Computed properties of Ti4SeS3Te4 (Cm)

This crystal was built from HfSTe (P2/m; itself made from HfS2 by substitution) by replacing 25% of the S by Se in an ordered pattern, then replacing Hf by Ti.

VASP relaxed the cell in r2SCAN+D3(BJ), with PBE PAW potentials (S, Ti_sv, Se, Te), a 500 eV cutoff, Gaussian smearing of 0.1 eV. A copy was also relaxed with rev-vdW-DF2 (VASP).

Computing times, on virtual CPUs of a shared Intel Xeon server
Method | k-points | One run
r2SCAN+D3(BJ) (VASP) | 6×6×6 | not given
r2SCAN+D3(BJ) (GPAW) | 6×6×6 | 7.9 min on 8 CPUs
rev-vdW-DF2 (VASP) | 6×6×6 | not given
HSE06+D3(BJ) (VASP) | 3×3×3 | not given
One run is the wall time to compute the 12-atom cell from scratch, at fixed geometry with those k-points, plus any analysis of its bands, orbitals and charges, which differs between methods.

The formation energy's elemental references include the S8 molecule. The density of states is a broadened average over interpolated bands, and can be 20% or more from the value at the Fermi level itself.

The crystal is monoclinic (Cm). Its primitive cell in POSCAR format:
Ti4SeS3Te4
1.0
0 7.0421 0
-0.2714 -3.5211 -6.2304
-6.4656 3.5211 -0.2482
Se S Te Ti
1 3 4 4
Direct
0.043 0.3122 0.2262
0.5571 0.3122 0.1979
0.9474 0.6887 0.794
0.4441 0.686 0.7979
0.9908 0.1916 0.7134
0.4874 0.1916 0.7134
0.5108 0.8077 0.2852
0.0118 0.8077 0.2852
0.9985 0.9952 0.9982
0.5018 0.0011 0.9975
0.0006 0.503 0.9955
0.5069 0.503 0.9955

Method | Formation energy (eV/atom) | Volume per atom (Å³) | Density of states within 0.4 eV of E_F (states/eV per atom)
r2SCAN+D3(BJ) | −1.162 | 23.60 | 0.36
rev-vdW-DF2 | −1.053 | 23.15 | 0.45

It has no band gap in r2SCAN+D3(BJ), and the states at the Fermi level are mainly Ti d.